Relaxed structures: La2Pd3CuAl4

One point defect at a time was put into La2Pd3CuAl4: Al-on-Pd antisite (4-fold site); Cu-on-Pd antisite (5-fold site). The perfect cell has 30 atoms. Its lattice was held, and the atoms relaxed.

A neutral Al-on-Pd antisite (4-fold site) in La2Pd3CuAl4 (P-4m2), 30-atom cell, relaxed in r2SCAN:
{"group": "C222", "cell": {"a": 6.225, "b": 18.674, "c": 10.08}, "sites": [["Al", "2a", 0, 0, 0], ["Al", "2c", 0, 0.5, 0.5], ["Al", "2d", 0, 0, 0.5], ["Al", "4h", 0, 0.173, 0.5], ["Al", "4h", 0, 0.3268, 0.5], ["Al", "4k", 0.25, 0.25, 0.1059], ["Al", "8l", 0.2415, 0.4194, 0.8648], ["Cu", "2b", 0, 0.5, 0], ["Cu", "4g", 0, 0.1563, 0], ["La", "4k", 0.25, 0.25, 0.7637], ["La", "8l", 0.2451, 0.0851, 0.2475], ["Pd", "4g", 0, 0.3404, 0], ["Pd", "4k", 0.25, 0.25, 0.3576], ["Pd", "8l", 0.2481, 0.4139, 0.6184]]}

A neutral Al-on-Pd antisite (4-fold site) in La2Pd3CuAl4 (P-4m2), 30-atom cell, relaxed in PBEsol:
{"group": "C222", "cell": {"a": 6.179, "b": 18.537, "c": 9.984}, "sites": [["Al", "2a", 0, 0, 0], ["Al", "2c", 0, 0.5, 0.5], ["Al", "2d", 0, 0, 0.5], ["Al", "4h", 0, 0.1734, 0.5], ["Al", "4h", 0, 0.3265, 0.5], ["Al", "4k", 0.25, 0.25, 0.105], ["Al", "8l", 0.2409, 0.4199, 0.8629], ["Cu", "2b", 0, 0.5, 0], ["Cu", "4g", 0, 0.1553, 0], ["La", "4k", 0.25, 0.25, 0.765], ["La", "8l", 0.2452, 0.0858, 0.2479], ["Pd", "4g", 0, 0.3413, 0], ["Pd", "4k", 0.25, 0.25, 0.3563], ["Pd", "8l", 0.2484, 0.4135, 0.6174]]}

A neutral Cu-on-Pd antisite (5-fold site) in La2Pd3CuAl4 (P-4m2), 30-atom cell, relaxed in r2SCAN:
30
Lattice="4.4015 4.4015 0 -8.803 4.4015 0 0 0 10.0798" pbc="T T T"
Pd -0.037 4.433 0
Pd -4.364 8.771 0
Al -6.571 4.374 1.224
Al -2.232 4.429 1.224
Al 2.201 4.402 1.153
La 0 2.201 2.407
La -4.435 6.639 2.486
La 0.034 6.565 2.486
Pd 2.201 4.402 3.714
Pd -6.611 4.41 3.752
Pd -2.192 4.393 3.752
Al -4.402 4.402 5.044
Al -2.201 6.602 5.043
Al -0.015 0.097 5.076
Al -2.105 2.184 5.072
Al 2.105 2.217 5.072
Al 0.015 4.304 5.076
Pd -4.432 6.634 6.297
Pd 0.031 6.57 6.297
Cu 0 2.201 6.445
La -6.605 4.405 7.599
La -2.198 4.398 7.599
La 2.201 4.402 7.627
Al -4.413 2.212 8.831
Al -4.39 6.591 8.831
Al 0 2.201 8.904
Cu -2.235 2.24 10.072
Pd -4.402 4.402 10.063
Cu -6.568 6.563 10.072
Cu -2.201 6.602 10.062

A neutral Cu-on-Pd antisite (5-fold site) in La2Pd3CuAl4 (P-4m2), 30-atom cell, relaxed in PBEsol:
30
Lattice="4.3692 4.3692 0 -8.7384 4.3692 0 0 0 9.9836" pbc="T T T"
Pd -0.048 4.405 0
Pd -4.321 8.703 0
Al 2.185 4.369 1.141
Al -6.518 4.336 1.235
Al -2.221 4.403 1.235
La 0 2.185 2.375
La 0.035 6.516 2.457
La -4.405 6.592 2.457
Pd -6.567 4.383 3.727
Pd -2.171 4.356 3.727
Pd 2.185 4.369 3.667
Al -0.022 0.092 5.027
Al -2.094 2.161 5.024
Al 2.094 2.208 5.024
Al 0.022 4.277 5.027
Al -4.369 4.369 4.996
Al -2.185 6.554 4.995
Pd 0.032 6.521 6.233
Pd -4.401 6.587 6.233
Cu 0 2.185 6.382
La -6.556 4.374 7.53
La -2.182 4.365 7.53
La 2.185 4.369 7.57
Al -4.384 2.198 8.729
Al -4.354 6.541 8.729
Al 0 2.185 8.81
Cu -2.223 2.235 9.974
Pd -4.369 4.369 9.966
Cu -6.515 6.503 9.974
Cu -2.185 6.554 9.967
